Relaxed structures: La6RhCo2

Films of La6RhCo2 were cut with (10-10) or (11-20) faces. Each has the bulk's composition, and bare surfaces. Indices refer to the conventional cell of the ordered crystal (P-31m). On the hexagonal axes of the simpler crystal in which Co and Rh aren't told apart, (10-10) is of the type {11-20} and (11-20) is of the type {10-10}. The in-plane lattice was held at the bulk's, and all atoms relaxed.

La6RhCo2 (P-31m), relaxed in PBEsol:
{"group": "P-31m", "cell": {"a": 6.96, "c": 6.41}, "sites": [["Co", "2c", "1/3", "2/3", 0], ["La", "6k", 0, 0.3435, 0.2319], ["Rh", "1a", 0, 0, 0]]}

La6RhCo2 (P-31m), relaxed in r2SCAN+rVV10:
{"group": "P-31m", "cell": {"a": 7.061, "c": 6.567}, "sites": [["Co", "2c", "1/3", "2/3", 0], ["La", "6k", 0, 0.3436, 0.2251], ["Rh", "1a", 0, 0, 0]]}

The (10-10) surface of La6RhCo2 (P-31m), 12.1 Å film, relaxed in r2SCAN:
18
Lattice="7.1189 0 0 0 6.7142 0 0 0 23.1691" pbc="T T F"
La 2.037 1.389 6.529
La 5.082 5.325 6.529
Co 0 0 6.794
Rh 3.559 0 8.379
La 5.958 1.594 8.57
La 1.16 5.121 8.57
Co 0 0 10.649
La 2.349 1.47 10.592
La 4.77 5.244 10.592
Co 3.559 0 12.52
La 5.908 1.47 12.577
La 1.21 5.244 12.577
La 2.399 1.594 14.599
La 4.72 5.121 14.599
Rh 0 0 14.79
Co 3.559 0 16.375
La 5.596 1.389 16.641
La 1.522 5.325 16.641

The (10-10) surface of La6RhCo2 (P-31m), 12.1 Å film, relaxed in PBEsol:
18
Lattice="6.9605 0 0 0 6.4105 0 0 0 23.1691" pbc="T T F"
La 2.056 1.414 6.595
La 4.904 4.996 6.595
Co 0 0 6.805
Rh 3.48 0 8.455
La 5.873 1.543 8.609
La 1.087 4.867 8.609
La 2.292 1.481 10.601
La 4.669 4.929 10.601
Co 0 0 10.667
Co 3.48 0 12.502
La 5.772 1.481 12.568
La 1.188 4.929 12.568
La 2.393 1.543 14.56
La 4.568 4.867 14.56
Rh 0 0 14.714
Co 3.48 0 16.364
La 5.537 1.414 16.574
La 1.424 4.996 16.574

The (10-10) surface of La6RhCo2 (P-31m), 12.1 Å film, relaxed in r2SCAN+rVV10:
18
Lattice="7.062 0 0 0 6.5668 0 0 0 23.1691" pbc="T T F"
La 2.029 1.396 6.539
La 5.033 5.171 6.539
Co 0 0 6.82
Rh 3.531 0 8.404
La 5.919 1.582 8.599
La 1.143 4.985 8.599
La 2.33 1.482 10.592
La 4.732 5.084 10.592
Co 0 0 10.665
Co 3.531 0 12.504
La 5.861 1.482 12.577
La 1.201 5.084 12.577
La 2.388 1.582 14.57
La 4.674 4.985 14.57
Rh 0 0 14.765
Co 3.531 0 16.349
La 5.56 1.396 16.631
La 1.502 5.171 16.631

The (11-20) surface of La6RhCo2 (P-31m), 13.9 Å film, relaxed in r2SCAN:
36
Lattice="6.7142 0 0 0 12.3302 0 0 0 25.8316" pbc="T T F"
La 1.623 3.863 6.707
La 1.623 8.467 6.707
La 1.811 0 6.767
Co 0.41 2.097 7.506
Co 0.41 10.233 7.506
Rh 0.302 6.165 7.685
La 5.466 0 8.532
La 5.424 4.063 8.823
La 5.424 8.267 8.823
La 1.719 6.165 10.009
La 1.678 2.092 10.069
La 1.678 10.238 10.069
Rh 0.06 0 11.108
Co 0.104 4.107 11.154
Co 0.104 8.224 11.154
La 5.303 6.165 12.196
La 5.262 2.092 12.344
La 5.262 10.239 12.344
La 1.452 4.073 13.488
La 1.452 8.257 13.488
La 1.412 0 13.635
Co 6.611 2.059 14.678
Rh 6.654 6.165 14.724
Co 6.611 10.272 14.678
La 4.995 0 15.823
La 5.037 4.073 15.763
La 5.037 8.257 15.763
La 1.29 2.102 17.009
La 1.29 10.228 17.009
La 1.249 6.165 17.3
Rh 6.412 0 18.147
Co 6.304 4.068 18.325
Co 6.304 8.262 18.325
La 5.091 2.302 19.124
La 4.903 6.165 19.064
La 5.091 10.028 19.124

The (11-20) surface of La6RhCo2 (P-31m), 13.9 Å film, relaxed in PBEsol:
36
Lattice="6.4105 0 0 0 12.0559 0 0 0 25.8316" pbc="T T F"
La 1.509 0 6.826
La 1.504 3.887 6.756
La 1.504 8.169 6.756
Co 0.211 2.014 7.709
Rh 0.109 6.028 7.651
Co 0.211 10.042 7.709
La 4.999 0 8.722
La 5.017 3.963 8.926
La 5.017 8.093 8.926
La 1.609 2.055 10.031
La 1.593 6.028 10.014
La 1.609 10.001 10.031
Rh 0.023 0 11.153
Co 0.059 4.029 11.181
Co 0.059 8.027 11.181
La 4.956 6.028 12.266
La 4.932 2.056 12.371
La 4.932 10 12.371
La 1.479 3.972 13.46
La 1.479 8.084 13.46
La 1.455 0 13.565
Co 6.351 1.999 14.651
Rh 6.387 6.028 14.679
Co 6.351 10.057 14.651
La 4.817 0 15.818
La 4.802 3.973 15.801
La 4.802 8.083 15.801
La 1.393 2.065 16.905
La 1.393 9.991 16.905
La 1.412 6.028 17.109
Co 6.199 4.014 18.123
Co 6.199 8.042 18.123
Rh 6.301 0 18.181
La 4.901 6.028 19.006
La 4.907 2.141 19.076
La 4.907 9.915 19.076

The (11-20) surface of La6RhCo2 (P-31m), 13.9 Å film, relaxed in r2SCAN+rVV10:
36
Lattice="6.5668 0 0 0 12.2317 0 0 0 25.8316" pbc="T T F"
La 1.591 3.844 6.714
La 1.591 8.388 6.714
La 1.731 0 6.766
Co 0.345 2.081 7.525
Co 0.345 10.151 7.525
Rh 0.251 6.116 7.695
La 5.276 0 8.577
La 5.257 4.03 8.853
La 5.257 8.201 8.853
La 1.694 6.116 10.015
La 1.658 2.07 10.058
La 1.658 10.162 10.058
Rh 0.045 0 11.119
Co 0.095 4.076 11.169
Co 0.095 8.155 11.169
La 5.135 6.116 12.217
La 5.102 2.079 12.359
La 5.102 10.152 12.359
La 1.465 4.036 13.473
La 1.465 8.195 13.473
La 1.432 0 13.614
Co 6.472 2.039 14.663
Rh 6.522 6.116 14.712
Co 6.472 10.192 14.663
La 4.872 0 15.816
La 4.909 4.046 15.774
La 4.909 8.186 15.774
La 1.31 2.086 16.978
La 1.31 10.146 16.978
La 1.291 6.116 17.254
Rh 6.316 0 18.136
Co 6.222 4.035 18.307
Co 6.222 8.197 18.307
La 4.975 2.272 19.118
La 4.836 6.116 19.066
La 4.975 9.96 19.118
